Relaxed structures: SrTe3

In SrTe3, one Te atom in 24 (4-fold site) was replaced by Br or Bi. All runs used one cell of 32 atoms, in which the atoms and the lattice relaxed.

SrTe3 (P-421m), relaxed in PBEsol (our DFT code):
{"group": "P-42_1m", "cell": {"a": 7.764, "c": 4.145}, "sites": [["Sr", "2a", 0, 0, 0], ["Te", "2c", 0, 0.5, 0.9294], ["Te", "4e", 0.2031, 0.2969, 0.4905]]}

SrTe3 (P-421m), relaxed in OFR2 (VASP):
{"group": "P-42_1m", "cell": {"a": 7.801, "c": 4.195}, "sites": [["Sr", "2a", 0, 0, 0], ["Te", "2c", 0, 0.5, 0.8947], ["Te", "4e", 0.205, 0.295, 0.4905]]}

SrTe3 (P-421m), relaxed in optB88-vdW (CP2K):
{"group": "P-42_1m", "cell": {"a": 7.949, "c": 4.274}, "sites": [["Sr", "2a", 0, 0, 0], ["Te", "2c", 0, 0.5, 0.8966], ["Te", "4e", 0.2073, 0.2927, 0.4942]]}

Br substituting for Te (4-fold site) in SrTe3 (P-421m), 1 in 24, relaxed in PBEsol (our DFT code):
32
Lattice="-7.8158 7.8158 0 -7.704 -7.704 0 7.7599 -0.0559 8.398" pbc="T T T"
Sr -11.518 -3.381 0.043
Sr -8.175 -0.038 0.043
Sr -15.104 0.205 0.043
Sr -11.761 3.548 0.043
Te -3.88 0.028 0.343
Br -11.64 0.084 0.484
Te -6.064 -2.156 1.785
Te -1.696 2.212 1.785
Te -2.244 -1.608 2.108
Te -5.515 1.663 2.108
Te -9.417 2.307 2.089
Te -6.159 5.565 2.089
Te -5.654 -5.902 2.658
Te -9.81 -1.746 2.658
Te -7.732 -3.824 3.397
Te -7.788 3.936 3.795
Sr -3.72 -3.779 4.213
Sr -0.073 -0.132 4.213
Sr -7.687 0.188 4.213
Sr -4.04 3.835 4.213
Te -3.88 0.028 4.433
Te 3.88 -0.028 4.745
Te -2.228 -1.624 6.142
Te -5.532 1.68 6.142
Te -1.561 -5.469 6.19
Te 1.617 -2.291 6.19
Te -6.143 -2.236 6.173
Te -1.616 2.291 6.173
Te 2.304 1.548 6.616
Te -2.36 6.212 6.616
Te 0.028 -3.88 7.929
Te -0.028 3.88 7.901

Br substituting for Te (4-fold site) in SrTe3 (P-421m), 1 in 24, relaxed in r2SCAN (our DFT code):
32
Lattice="-7.9854 7.9854 0 -7.9158 -7.9158 0 7.9506 -0.0348 8.6721" pbc="T T T"
Sr -11.777 -3.335 0.065
Sr -8.539 -0.096 0.065
Sr -15.313 0.201 0.065
Sr -12.074 3.439 0.065
Br -11.926 0.052 0.45
Te -3.975 0.017 0.51
Te -6.239 -2.246 1.737
Te -1.712 2.281 1.737
Te -9.638 2.34 2.186
Te -6.298 5.68 2.186
Te -2.343 -1.615 2.267
Te -5.608 1.65 2.267
Te -5.832 -6.041 2.799
Te -10.034 -1.84 2.799
Te -7.933 -3.94 3.251
Te -7.968 4.01 3.777
Sr -3.837 -3.874 4.346
Sr -0.084 -0.121 4.346
Sr -7.867 0.156 4.346
Sr -4.114 3.909 4.346
Te -3.975 0.017 4.619
Te 3.975 -0.017 5.181
Te -1.594 -5.586 6.302
Te 1.628 -2.364 6.302
Te -2.298 -1.659 6.288
Te -5.652 1.694 6.288
Te -6.324 -2.331 6.407
Te -1.627 2.366 6.407
Te 2.411 1.547 7.004
Te -2.446 6.403 7.004
Te 0.017 -3.975 7.962
Te -0.017 3.975 8.034

Br substituting for Te (4-fold site) in SrTe3 (P-421m), 1 in 24, relaxed in OFR2 (VASP):
32
Lattice="-7.8564 7.8564 0 -7.7544 -7.7544 0 7.8054 -0.051 8.4799" pbc="T T T"
Sr -11.579 -3.354 0.054
Sr -8.278 -0.052 0.054
Sr -15.138 0.205 0.054
Sr -11.837 3.507 0.054
Te -3.903 0.025 0.423
Br -11.708 0.076 0.467
Te -6.102 -2.173 1.769
Te -1.704 2.224 1.769
Te -2.266 -1.611 2.147
Te -5.539 1.662 2.147
Te -9.477 2.307 2.132
Te -6.184 5.6 2.132
Te -5.702 -5.929 2.69
Te -9.858 -1.774 2.69
Te -7.78 -3.852 3.32
Te -7.831 3.954 3.765
Sr -3.754 -3.809 4.259
Sr -0.068 -0.123 4.259
Sr -7.738 0.174 4.259
Sr -4.051 3.86 4.259
Te -3.903 0.025 4.517
Te 3.903 -0.025 4.9
Te -1.571 -5.499 6.231
Te -6.182 -2.254 6.247
Te 1.622 -2.306 6.231
Te -2.245 -1.632 6.183
Te -5.56 1.683 6.183
Te -1.623 2.305 6.247
Te 2.329 1.548 6.725
Te -2.38 6.257 6.725
Te 0.026 -3.903 7.92
Te -0.025 3.903 7.907

Br substituting for Te (4-fold site) in SrTe3 (P-421m), 1 in 24, relaxed in HSE06 (our DFT code):
32
Lattice="-7.9275 7.9275 0 -7.8931 -7.8931 0 7.9103 -0.0172 8.6533" pbc="T T T"
Sr -11.697 -3.358 0.049
Sr -8.482 -0.143 0.049
Sr -15.249 0.194 0.049
Sr -12.034 3.41 0.049
Br -11.865 0.026 0.438
Te -3.955 0.009 0.563
Te -6.214 -2.25 1.751
Te -1.697 2.267 1.751
Te -9.579 2.312 2.153
Te -6.259 5.633 2.153
Te -2.329 -1.618 2.288
Te -5.581 1.635 2.288
Te -5.814 -6.025 2.795
Te -9.989 -1.85 2.795
Te -7.902 -3.938 3.219
Te -7.919 3.972 3.679
Sr -3.84 -3.859 4.321
Sr -0.087 -0.107 4.321
Sr -7.823 0.124 4.321
Sr -4.071 3.876 4.321
Te -3.955 0.009 4.614
Te 3.955 -0.009 5.271
Te -1.61 -5.574 6.293
Te 1.628 -2.336 6.293
Te -2.282 -1.665 6.251
Te -5.628 1.682 6.251
Te -6.304 -2.341 6.391
Te -1.606 2.358 6.391
Te 2.411 1.535 7.077
Te -2.428 6.375 7.077
Te 0.009 -3.955 7.886
Te -0.009 3.955 7.997

Br substituting for Te (4-fold site) in SrTe3 (P-421m), 1 in 24, relaxed in optB88-vdW (CP2K):
32
Lattice="-8.0155 8.0155 0 -7.8836 -7.8836 0 7.9495 -0.066 8.6318" pbc="T T T"
Sr -11.795 -3.409 0.06
Sr -8.417 -0.03 0.06
Sr -15.432 0.228 0.06
Sr -12.054 3.607 0.06
Te -3.975 0.033 0.444
Br -11.924 0.099 0.445
Te -6.197 -2.19 1.805
Te -1.752 2.256 1.805
Te -2.287 -1.655 2.189
Te -5.663 1.721 2.189
Te -9.682 2.342 2.166
Te -6.283 5.74 2.166
Te -5.791 -6.034 2.723
Te -10.042 -1.783 2.723
Te -7.917 -3.909 3.402
Te -7.983 4.041 3.819
Sr -3.824 -3.88 4.343
Sr -0.062 -0.118 4.343
Sr -7.888 0.183 4.343
Sr -4.125 3.946 4.343
Te -3.975 0.033 4.644
Te 3.975 -0.033 4.964
Te -1.61 -5.618 6.333
Te -6.274 -2.267 6.349
Te 1.676 -2.332 6.333
Te -2.26 -1.682 6.314
Te -5.69 1.748 6.314
Te -1.675 2.332 6.349
Te 2.347 1.595 6.826
Te -2.413 6.355 6.826
Te -0.033 3.975 8.046
Te 0.033 -3.975 8.058

Bi substituting for Te (4-fold site) in SrTe3 (P-421m), 1 in 24, relaxed in PBEsol (our DFT code):
32
Lattice="-7.8532 7.8532 0 -7.7112 -7.7112 0 7.7822 -0.071 8.2201" pbc="T T T"
Te -7.747 -3.82 0.001
Sr -3.877 -3.811 0
Sr -7.738 0.049 0
Te -3.891 0.035 0
Sr -0.044 0.022 0
Sr -3.905 3.882 0
Te -7.818 3.962 0.002
Te -9.405 2.375 2
Te -6.231 5.549 2
Te -5.423 -6.144 2.105
Te -6.194 -2.267 2.081
Te -10.071 -1.496 2.105
Te -2.324 -1.531 2.056
Te -5.458 1.602 2.056
Te -1.589 2.338 2.081
Sr -3.856 -3.855 4.11
Sr 0 0.001 4.11
Te -11.673 0.106 4.064
Sr -7.782 0.07 4.11
Sr -3.926 3.926 4.11
Te -7.818 3.962 4.065
Te -3.891 0.035 4.153
Te -0.035 3.891 4.157
Te -1.518 -5.444 6.139
Te 1.589 -2.338 6.139
Te -2.289 -1.567 6.115
Te -5.493 1.638 6.115
Te -6.161 -2.234 6.221
Te 2.326 1.53 6.164
Te -1.622 2.305 6.221
Te -2.397 6.252 6.164
Bi -3.891 0.035 8.219
